Relaxed structures: TaNbVN3

In TaNbVN3, every V atom was replaced by Ti or Hf. Each began in the structure of TaNbVN3, and the atoms and the lattice relaxed within its symmetry.

TaNbHfN3 (Amm2), relaxed in PBEsol (VASP):
{"group": "Amm2", "cell": {"a": 2.865, "b": 2.969, "c": 15.438}, "sites": [["Hf", "2b", 0.5, 0, 0.8897], ["N", "2a", 0, 0, 0.11], ["N", "2a", 0, 0, 0.4477], ["N", "2a", 0, 0, 0.7761], ["Nb", "2b", 0.5, 0, 0.2201], ["Ta", "2b", 0.5, 0, 0.5564]]}

TaNbTiN3 (Amm2), held on the lattice of TaNbVN3, relaxed in r2SCAN (VASP):
{"group": "Amm2", "cell": {"a": 2.814, "b": 2.897, "c": 14.922}, "sites": [["N", "2a", 0, 0, 0.1099], ["N", "2a", 0, 0, 0.4433], ["N", "2a", 0, 0, 0.7804], ["Nb", "2b", 0.5, 0, 0.2233], ["Ta", "2b", 0.5, 0, 0.5529], ["Ti", "2b", 0.5, 0, 0.8902]]}
